Relaxed structures: ScAlO3

Biaxial strain was applied to ScAlO3 in the (001) plane. Positive strain is tensile. Indices refer to the conventional cell of the ordered crystal (C2/m). The atoms and the rest of the lattice relaxed, so that the only stress is the imposed one.

ScAlO3 (C2/m), -1.6% biaxial strain in the (001) plane, relaxed in PBEsol (VASP):
{"group": "C2/m", "cell": {"a": 12.393, "b": 3.066, "c": 5.898, "beta": 101.71}, "sites": [["Al", "4i", 0.0911, 0, 0.793], ["O", "4i", 0.0168, 0.5, 0.7492], ["O", "4i", 0.1573, 0, 0.0873], ["O", "4i", 0.1704, 0, 0.5722], ["Sc", "4i", 0.1543, 0.5, 0.3107]]}

ScAlO3 (C2/m), -1.6% biaxial strain in the (001) plane, relaxed in PBE (CP2K):
{"group": "C2/m", "cell": {"a": 12.511, "b": 3.088, "c": 5.933, "beta": 101.62}, "sites": [["Al", "4i", 0.0912, 0, 0.7932], ["O", "4i", 0.0175, 0.5, 0.7494], ["O", "4i", 0.1563, 0, 0.0872], ["O", "4i", 0.1706, 0, 0.5735], ["Sc", "4i", 0.1539, 0.5, 0.3106]]}

ScAlO3 (C2/m), -0.8% biaxial strain in the (001) plane, relaxed in PBEsol (VASP):
{"group": "C2/m", "cell": {"a": 12.494, "b": 3.091, "c": 5.867, "beta": 101.73}, "sites": [["Al", "4i", 0.0897, 0, 0.7912], ["O", "4i", 0.0164, 0.5, 0.7476], ["O", "4i", 0.1556, 0, 0.087], ["O", "4i", 0.1708, 0, 0.5731], ["Sc", "4i", 0.1544, 0.5, 0.3105]]}

ScAlO3 (C2/m), -0.8% biaxial strain in the (001) plane, relaxed in PBE (CP2K):
{"group": "C2/m", "cell": {"a": 12.613, "b": 3.113, "c": 5.906, "beta": 101.69}, "sites": [["Al", "4i", 0.09, 0, 0.7914], ["O", "4i", 0.0173, 0.5, 0.7483], ["O", "4i", 0.1549, 0, 0.0869], ["O", "4i", 0.1708, 0, 0.5739], ["Sc", "4i", 0.1538, 0.5, 0.3101]]}

ScAlO3 (C2/m), +0.8% biaxial strain in the (001) plane, relaxed in PBEsol (VASP):
{"group": "C2/m", "cell": {"a": 12.695, "b": 3.141, "c": 5.816, "beta": 101.95}, "sites": [["Al", "4i", 0.0877, 0, 0.7887], ["O", "4i", 0.0164, 0.5, 0.7459], ["O", "4i", 0.1528, 0, 0.088], ["O", "4i", 0.1713, 0, 0.5751], ["Sc", "4i", 0.1539, 0.5, 0.3109]]}

ScAlO3 (C2/m), +0.8% biaxial strain in the (001) plane, relaxed in PBE (CP2K):
{"group": "C2/m", "cell": {"a": 12.817, "b": 3.164, "c": 5.859, "beta": 101.9}, "sites": [["Al", "4i", 0.0884, 0, 0.7895], ["O", "4i", 0.0175, 0.5, 0.7468], ["O", "4i", 0.1522, 0, 0.0883], ["O", "4i", 0.1713, 0, 0.5757], ["Sc", "4i", 0.1531, 0.5, 0.3108]]}

ScAlO3 (C2/m), +1.6% biaxial strain in the (001) plane, relaxed in PBEsol (VASP):
{"group": "C2/m", "cell": {"a": 12.796, "b": 3.166, "c": 5.793, "beta": 102.12}, "sites": [["Al", "4i", 0.0872, 0, 0.788], ["O", "4i", 0.0167, 0.5, 0.7454], ["O", "4i", 0.1515, 0, 0.0892], ["O", "4i", 0.1716, 0, 0.5763], ["Sc", "4i", 0.1534, 0.5, 0.3116]]}

ScAlO3 (C2/m), +1.6% biaxial strain in the (001) plane, relaxed in PBE (CP2K):
{"group": "C2/m", "cell": {"a": 12.918, "b": 3.189, "c": 5.838, "beta": 102.04}, "sites": [["Al", "4i", 0.0879, 0, 0.789], ["O", "4i", 0.0178, 0.5, 0.7463], ["O", "4i", 0.1509, 0, 0.0897], ["O", "4i", 0.1715, 0, 0.5769], ["Sc", "4i", 0.1526, 0.5, 0.3116]]}

ScAlO3 (C2/m), +1.6% biaxial strain in the (001) plane, other dimensions held, relaxed in PBEsol (VASP):
{"group": "C2/m", "cell": {"a": 12.796, "b": 3.166, "c": 5.844, "beta": 102.0}, "sites": [["Al", "4i", 0.0878, 0, 0.7894], ["O", "4i", 0.0172, 0.5, 0.7456], ["O", "4i", 0.1507, 0, 0.09], ["O", "4i", 0.1717, 0, 0.5768], ["Sc", "4i", 0.153, 0.5, 0.3124]]}

ScAlO3 (C2/m), +1.6% biaxial strain in the (001) plane, other dimensions held, relaxed in PBE (CP2K):
{"group": "C2/m", "cell": {"a": 12.918, "b": 3.189, "c": 5.885, "beta": 101.96}, "sites": [["Al", "4i", 0.0886, 0, 0.7903], ["O", "4i", 0.0183, 0.5, 0.7467], ["O", "4i", 0.1504, 0, 0.0903], ["O", "4i", 0.1716, 0, 0.5773], ["Sc", "4i", 0.1523, 0.5, 0.3123]]}
